Relaxed structures: Ga4P3As

One point defect at a time was put into Ga4P3As: P vacancy (site 1 of 3); Ga vacancy (next to 2 As and 2 P). The perfect cell has 32 atoms. Its lattice was held, and the atoms relaxed.

Ga4P3As (P2221), relaxed in r2SCAN+D3(BJ):
{"group": "P222_1", "cell": {"a": 5.48, "b": 10.956, "c": 5.479}, "sites": [["As", "2d", 0.5, 0.373, 0.25], ["Ga", "2a", 0.2517, 0, 0.5], ["Ga", "2b", 0.2394, 0.5, 0.5], ["Ga", "4e", 0.2459, 0.2457, 0.9941], ["P", "2c", 0, 0.1229, 0.25], ["P", "2c", 0, 0.3728, 0.75], ["P", "2d", 0.5, 0.1229, 0.75]]}

A neutral P vacancy (site 1 of 3) in Ga4P3As (P2221), 32-atom cell, relaxed in r2SCAN:
31
Lattice="-5.5063 0 -5.5013 5.5063 0 -5.5013 0 -11.0128 0" pbc="T T T"
P -0.035 -9.67 -9.665
P -0.029 -4.096 -9.597
Ga 1.328 -0.133 -8.399
Ga 1.325 -5.489 -8.252
Ga -1.347 -8.334 -8.186
Ga -1.406 -2.733 -8.248
P 2.7 -9.734 -6.974
As 2.819 -4.031 -6.991
P 0 -6.896 -6.877
P 0 -1.406 -6.877
P -2.7 -9.734 -6.779
As -2.819 -4.031 -6.762
Ga 1.347 -8.334 -5.567
Ga 4.08 -11.011 -5.543
Ga -4.14 -8.323 -5.53
Ga -1.325 -5.489 -5.501
Ga 4.197 -5.478 -5.54
Ga 1.406 -2.733 -5.505
Ga -1.328 -0.133 -5.354
Ga -4.181 -2.531 -5.281
P 0.029 -4.096 -4.156
P 0.035 -9.67 -4.088
As -2.753 -6.903 -4.126
As 2.753 -6.904 -4.126
P 2.753 -1.357 -4.126
Ga -1.325 -2.531 -2.971
Ga 1.427 -11.011 -2.709
Ga -1.367 -8.323 -2.722
Ga 1.309 -5.478 -2.712
P 0 -6.926 -1.375
P 0 -1.331 -1.375

A neutral P vacancy (site 1 of 3) in Ga4P3As (P2221), 32-atom cell, relaxed in PBEsol:
31
Lattice="-5.4933 0 -5.492 5.4933 0 -5.492 0 -10.9818 0" pbc="T T T"
P -0.029 -9.651 -9.649
P -0.022 -4.074 -9.581
Ga 1.345 -0.16 -8.403
Ga -1.341 -8.321 -8.168
Ga 1.321 -5.473 -8.237
Ga -1.402 -2.723 -8.233
P 2.691 -9.716 -6.969
As 2.818 -4.01 -6.988
P 0 -6.878 -6.865
P 0 -1.399 -6.865
P -2.691 -9.716 -6.761
As -2.818 -4.01 -6.742
Ga 1.341 -8.321 -5.562
Ga -4.129 -8.304 -5.522
Ga -1.321 -5.473 -5.493
Ga 4.194 -5.453 -5.534
Ga 1.402 -2.723 -5.497
Ga 4.071 0 -5.537
Ga -1.345 -0.16 -5.327
Ga -4.146 -2.495 -5.246
P 0.029 -9.651 -4.081
As -2.747 -6.884 -4.119
As 2.747 -6.883 -4.119
P 0.022 -4.074 -4.149
P 2.747 -1.352 -4.119
Ga -1.347 -2.495 -2.992
Ga -1.364 -8.304 -2.716
Ga 1.3 -5.453 -2.704
Ga 1.422 0 -2.701
P 0 -6.908 -1.373
P 0 -1.334 -1.373

A neutral P vacancy (site 1 of 3) in Ga4P3As (P2221), 32-atom cell, relaxed in r2SCAN+D3(BJ):
31
Lattice="-5.4798 0 -5.4787 5.4798 0 -5.4787 0 -10.9557 0" pbc="T T T"
P -0.034 -9.623 -9.626
P -0.03 -4.07 -9.555
Ga 1.33 -0.157 -8.386
Ga 1.32 -5.46 -8.219
Ga -1.402 -2.717 -8.21
Ga -1.339 -8.296 -8.148
P 2.681 -9.692 -6.956
As 2.811 -4.003 -6.972
P 0 -6.858 -6.848
P 0 -1.397 -6.848
P -2.681 -9.692 -6.741
As -2.811 -4.003 -6.725
Ga 4.057 -10.951 -5.523
Ga -4.119 -8.282 -5.507
Ga 1.339 -8.296 -5.549
Ga -1.32 -5.46 -5.478
Ga 4.179 -5.445 -5.52
Ga 1.402 -2.717 -5.487
Ga -1.33 -0.157 -5.31
Ga -4.157 -2.502 -5.242
P 0.034 -9.623 -4.071
As -2.74 -6.868 -4.109
As 2.74 -6.867 -4.109
P 0.03 -4.07 -4.142
P 2.74 -1.349 -4.109
Ga -1.323 -2.502 -2.976
Ga 1.423 -10.951 -2.695
Ga -1.361 -8.282 -2.711
Ga 1.301 -5.445 -2.698
P 0 -6.891 -1.37
P 0 -1.322 -1.37

A neutral Ga vacancy (next to 2 As and 2 P) in Ga4P3As (P2221), 32-atom cell, relaxed in r2SCAN:
{"group": "C2", "cell": {"a": 11.003, "b": 11.013, "c": 11.013, "beta": 90.0}, "sites": [["As", "4c", 0.1156, 0.2542, 0.3867], ["As", "4c", 0.1242, 0.749, 0.3714], ["Ga", "2a", 0, 0.3735, 0], ["Ga", "2a", 0, 0.8752, 0], ["Ga", "2b", 0, 0.8787, 0.5], ["Ga", "4c", 0.002, 0.1252, 0.7501], ["Ga", "4c", 0.0069, 0.6207, 0.7522], ["Ga", "4c", 0.2466, 0.3747, 0.2509], ["Ga", "4c", 0.2471, 0.3791, 0.7528], ["Ga", "4c", 0.2499, 0.1256, 0.9987], ["Ga", "4c", 0.2499, 0.1183, 0.5027], ["P", "4c", 0.1235, 0.4998, 0.1241], ["P", "4c", 0.1244, 0.0016, 0.1231], ["P", "4c", 0.1252, 0.2504, 0.8757], ["P", "4c", 0.1253, 0.9978, 0.6281], ["P", "4c", 0.1273, 0.4992, 0.6252], ["P", "4c", 0.1275, 0.7506, 0.8766]]}

A neutral Ga vacancy (next to 2 As and 2 P) in Ga4P3As (P2221), 32-atom cell, relaxed in PBEsol:
{"group": "C2", "cell": {"a": 10.984, "b": 10.987, "c": 10.982, "beta": 90.0}, "sites": [["As", "4c", 0.1093, 0.2592, 0.3933], ["As", "4c", 0.1248, 0.7482, 0.3719], ["Ga", "2a", 0, 0.3731, 0], ["Ga", "2a", 0, 0.8753, 0], ["Ga", "2b", 0, 0.8783, 0.5], ["Ga", "4c", 0.002, 0.1263, 0.7482], ["Ga", "4c", 0.0076, 0.6194, 0.751], ["Ga", "4c", 0.2446, 0.3746, 0.2529], ["Ga", "4c", 0.2464, 0.3794, 0.7519], ["Ga", "4c", 0.2493, 0.1183, 0.4997], ["Ga", "4c", 0.2499, 0.1255, 0.9991], ["P", "4c", 0.1233, 0.4999, 0.1241], ["P", "4c", 0.1236, 0.4948, 0.6212], ["P", "4c", 0.1244, 0.0021, 0.1245], ["P", "4c", 0.1254, 0.2501, 0.8754], ["P", "4c", 0.1258, 0.9979, 0.6272], ["P", "4c", 0.1281, 0.7506, 0.875]]}

A neutral Ga vacancy (next to 2 As and 2 P) in Ga4P3As (P2221), 32-atom cell, relaxed in r2SCAN+D3(BJ):
{"group": "C2", "cell": {"a": 10.957, "b": 10.96, "c": 10.956, "beta": 90.0}, "sites": [["As", "4c", 0.1136, 0.2558, 0.3889], ["As", "4c", 0.1244, 0.7488, 0.3716], ["Ga", "2a", 0, 0.3734, 0], ["Ga", "2a", 0, 0.8752, 0], ["Ga", "2b", 0, 0.8785, 0.5], ["Ga", "4c", 0.0022, 0.1257, 0.7495], ["Ga", "4c", 0.007, 0.6202, 0.7516], ["Ga", "4c", 0.246, 0.3747, 0.2516], ["Ga", "4c", 0.2469, 0.3792, 0.7523], ["Ga", "4c", 0.2498, 0.1183, 0.5018], ["Ga", "4c", 0.2499, 0.1256, 0.9989], ["P", "4c", 0.1235, 0.4998, 0.1241], ["P", "4c", 0.1244, 0.0019, 0.1236], ["P", "4c", 0.1253, 0.2504, 0.8756], ["P", "4c", 0.1254, 0.9978, 0.6278], ["P", "4c", 0.1258, 0.4975, 0.6234], ["P", "4c", 0.1277, 0.7505, 0.8759]]}
